Relaxed structures: Au3Cu

In Au3Cu, one Au atom in 24 (site 2 of 3) was replaced by Pt or Hg. All runs used one cell of 32 atoms, in which the atoms and the lattice relaxed.

Au3Cu (C2/m), relaxed in r2SCAN:
{"group": "C2/m", "cell": {"a": 5.67, "b": 5.659, "c": 8.545, "beta": 109.35}, "sites": [["Au", "4e", 0.25, 0.25, 0], ["Au", "4h", 0, 0.2501, 0.5], ["Au", "4i", 0.1248, 0.5, 0.2491], ["Cu", "4i", 0.1263, 0, 0.2526]]}

Au3Cu (C2/m), relaxed in PBEsol:
{"group": "C2/m", "cell": {"a": 5.596, "b": 5.59, "c": 8.518, "beta": 109.16}, "sites": [["Au", "4e", 0.25, 0.25, 0], ["Au", "4h", 0, 0.25, 0.5], ["Au", "4i", 0.1243, 0.5, 0.249], ["Cu", "4i", 0.1262, 0, 0.2525]]}

Pt substituting for Au (site 2 of 3) in Au3Cu (C2/m), 1 in 24, relaxed in r2SCAN:
32
Lattice="-0.0032 -7.966 -0.0018 7.966 0.0032 0.0018 -1.9905 -1.9905 8.1045" pbc="T T T"
Au -0.002 -5.974 0.035
Au 5.972 -3.98 0.031
Au 0 -1.993 0
Au 3.982 -1.991 0.013
Cu 0.001 -7.962 2.049
Au 2.019 -5.971 2.024
Au 5.943 -5.989 2.022
Au 1.997 -1.99 2.024
Au 5.972 -1.968 2.022
Cu 3.975 -7.932 2.085
Cu 0 -3.986 2.051
Cu 3.982 -4.015 2.083
Au -0.001 -5.973 4.04
Au 5.964 -3.988 4.043
Au 1.998 -7.955 4.061
Au 5.963 -7.954 4.052
Pt 3.981 -5.972 4.052
Au 2 -3.991 4.052
Au 0.001 -1.991 4.052
Au 3.983 -1.989 4.064
Cu 2.024 -5.972 6.022
Cu 5.942 -5.965 6.02
Au -0.023 -7.963 6.082
Au 3.999 -7.934 6.082
Au -0.001 -3.988 6.081
Au 3.98 -4.01 6.08
Cu 1.995 -1.99 6.053
Cu 5.972 -1.991 6.056
Au 1.989 -7.962 8.074
Au 0.001 -5.972 8.092
Au 0.003 -1.991 8.104
Au 3.983 -1.988 8.069

Pt substituting for Au (site 2 of 3) in Au3Cu (C2/m), 1 in 24, relaxed in PBEsol:
32
Lattice="-0.0025 -7.9067 -0.001 7.9067 0.0025 0.001 -1.9763 -1.9763 8.0148" pbc="T T T"
Au -0.002 -5.929 0.028
Au 5.928 -3.951 0.024
Au 0 -1.978 0
Au 3.953 -1.977 0.008
Au 1.978 0 0
Cu 0.001 -7.904 2.025
Au 2 -5.928 2.004
Au 5.903 -5.942 2.001
Cu 0 -3.956 2.026
Cu 3.952 -3.979 2.05
Au 1.981 -1.975 2.001
Au 5.928 -1.958 1.999
Cu 3.947 -7.88 2.05
Au 1.983 -7.897 4.015
Au 5.92 -7.896 4.007
Au -0.001 -5.929 3.999
Pt 3.952 -5.928 4.007
Au 1.984 -3.961 4.007
Au 5.921 -3.959 4
Au 0 -1.977 4.007
Au 3.953 -1.975 4.016
Au -0.018 -7.904 6.016
Au 3.966 -7.88 6.013
Cu 2.003 -5.928 5.965
Cu 5.903 -5.923 5.965
Au -0.001 -3.957 6.014
Au 3.952 -3.977 6.011
Cu 1.98 -1.976 5.988
Cu 5.927 -1.977 5.99
Au 1.975 -7.904 7.991
Au 0 -5.929 8.007
Au 3.953 -1.974 7.987

Hg substituting for Au (site 2 of 3) in Au3Cu (C2/m), 1 in 24, relaxed in r2SCAN:
32
Lattice="-0.0055 -8.0502 0.0038 8.0502 0.0055 -0.0038 -2.0177 -2.0177 8.0381" pbc="T T T"
Au 2.004 -8.048 0.005
Au 6.035 -8.045 0.026
Au 4.022 -6.038 0.022
Au 2.008 -4.025 0.014
Cu -0.008 -8.054 2.035
Cu 4.019 -8.093 1.994
Au 1.985 -6.038 1.998
Au 6.056 -6.019 1.997
Cu -0.005 -4.023 2.032
Cu 4.026 -3.978 1.989
Au 2.005 -2.011 1.996
Au 6.043 -2.021 1.996
Au 1.994 -8.06 4.013
Au 6.039 -8.057 4.019
Au -0.005 -6.041 4.033
Hg 4.02 -6.038 4.019
Au 1.997 -4.015 4.019
Au 6.042 -4.011 4.025
Au -0.003 -2.015 4.019
Au 4.023 -2.012 4.006
Au 0.004 -8.061 6.042
Au 4.001 -8.074 6.041
Cu 1.961 -6.043 6.049
Cu 6.076 -6.037 6.044
Au -0.006 -4.022 6.042
Au 4.02 -4.003 6.04
Cu 2.005 -2.013 6.006
Cu 6.036 -2.01 6.004
Au 6.027 -8.052 8.012
Au 4.02 -6.04 8.016
Au 2.007 -4.025 8.024
Au 6.03 -4.022 8.034

Hg substituting for Au (site 2 of 3) in Au3Cu (C2/m), 1 in 24, relaxed in PBEsol:
32
Lattice="-0.0036 -7.9713 0.0014 7.9713 0.0036 -0.0014 -1.9951 -1.9951 7.9737" pbc="T T T"
Au 5.977 -7.968 0.021
Au 3.983 -5.979 0.016
Au 1.989 -3.986 0.01
Au 1.991 0.001 0.001
Cu -0.005 -7.974 2.013
Cu 3.983 -8.005 1.984
Au 1.97 -5.978 1.98
Au 5.995 -5.965 1.981
Cu -0.003 -3.983 2.012
Cu 3.986 -3.948 1.98
Au 1.987 -1.992 1.981
Au 5.983 -2 1.983
Au 1.978 -7.981 3.981
Au 5.984 -7.979 3.987
Au -0.003 -5.979 3.996
Hg 3.982 -5.977 3.987
Au 1.98 -3.976 3.987
Au 5.985 -3.974 3.993
Au -0.001 -1.994 3.987
Au 3.984 -1.992 3.978
Au 0.005 -7.978 5.991
Au 3.97 -7.99 5.993
Cu 1.953 -5.981 5.994
Cu 6.01 -5.978 5.99
Au -0.003 -3.982 5.993
Au 3.983 -3.965 5.994
Cu 1.988 -1.992 5.962
Cu 5.979 -1.99 5.961
Au 5.973 -7.972 7.953
Au 3.984 -5.978 7.958
Au -1.996 -3.986 7.973
Au 1.99 -3.984 7.964
